Relaxed structures: MoSe2

In a sheet of MoSe2, one Se atom in 24 was replaced by P or As. All runs used one cell of 36 atoms, in which the atoms and the in-plane lattice relaxed.

P substituting for Se in a sheet of MoSe2, 1 in 24, spin-polarized, relaxed in PBEsol (VASP):
36
Lattice="0 11.3103 0 -9.795 -5.6552 0 0 0 16.3176" pbc="T T F"
Se -8.163 -4.713 6.445
Se -6.519 -1.883 6.491
Se -3.258 -1.881 6.504
Se -8.163 0.935 6.504
Se -4.898 0.943 6.508
Se -1.64 0.951 6.491
Se -9.791 3.76 6.491
Se -6.534 3.76 6.491
Se -3.272 3.774 6.504
Se -0.011 3.772 6.491
Se -4.89 6.606 6.491
Se -1.633 6.598 6.508
Mo -9.773 -5.643 8.142
Mo -8.163 -2.853 8.142
Mo -6.552 5.668 8.142
Mo -4.895 -2.826 8.166
Mo -6.529 -0.006 8.17
Mo -3.26 0.004 8.17
Mo -8.163 2.825 8.166
Mo -4.903 2.83 8.17
Mo -1.635 2.829 8.166
Mo -0.001 5.649 8.17
Mo -3.27 5.659 8.17
Mo -1.627 8.485 8.17
P -8.163 -4.713 9.683
Se -9.782 -1.909 9.83
Se -6.543 -1.909 9.83
Se -3.263 -1.884 9.837
Se -8.163 0.94 9.837
Se -4.898 0.943 9.84
Se -1.605 0.943 9.83
Se -9.781 3.793 9.83
Se -6.544 3.793 9.83
Se -3.267 3.771 9.837
Se -4.925 6.598 9.83
Se -1.633 6.598 9.84

As substituting for Se in a sheet of MoSe2, 1 in 24, relaxed in PBEsol (VASP):
36
Lattice="0 11.3118 0 -9.7963 -5.6559 0 0 0 16.3176" pbc="T T F"
Se -8.164 -4.713 6.466
Se -6.527 -1.882 6.486
Se -3.264 -1.884 6.498
Se -8.164 0.94 6.498
Se -4.898 0.943 6.496
Se -1.637 0.945 6.486
Se -6.531 3.765 6.486
Se -3.267 3.772 6.498
Se -0.004 3.774 6.486
Se -4.893 6.601 6.486
Se -1.633 6.599 6.496
Se 0 9.421 6.486
Mo -9.777 -5.645 8.142
Mo -8.164 -2.85 8.142
Mo -6.55 5.667 8.142
Mo -4.902 -2.83 8.158
Mo -6.529 -0.005 8.162
Mo -3.262 0.004 8.162
Mo -8.164 2.832 8.158
Mo -4.903 2.829 8.162
Mo -1.629 2.826 8.158
Mo -3.269 5.66 8.162
Mo -0.001 5.651 8.162
Mo -1.628 8.485 8.162
Se -9.783 -1.905 9.824
Se -6.544 -1.905 9.824
Se -3.267 -1.886 9.827
Se -8.164 0.944 9.827
Se -4.898 0.943 9.832
Se -1.609 0.941 9.824
Se -9.786 3.792 9.824
Se -6.541 3.792 9.824
Se -3.264 3.77 9.827
Se -4.922 6.597 9.824
Se -1.633 6.599 9.832
As -8.164 -4.713 9.891
